Relaxed structures: RuAl

Films of RuAl with (110) faces were cut to different thicknesses. Each has the bulk's composition, and bare surfaces. The in-plane lattice was held at the bulk's, and all atoms relaxed.

The (110) surface of RuAl (Pm-3m), 4.2 Å film, relaxed in PBEsol (GPAW):
4
Lattice="2.9797 0 0 0 4.2139 0 0 0 15.1074" pbc="T T F"
Al 1.49 0 6.479
Ru 0 2.107 6.538
Ru 0 0 8.569
Al 1.49 2.107 8.628
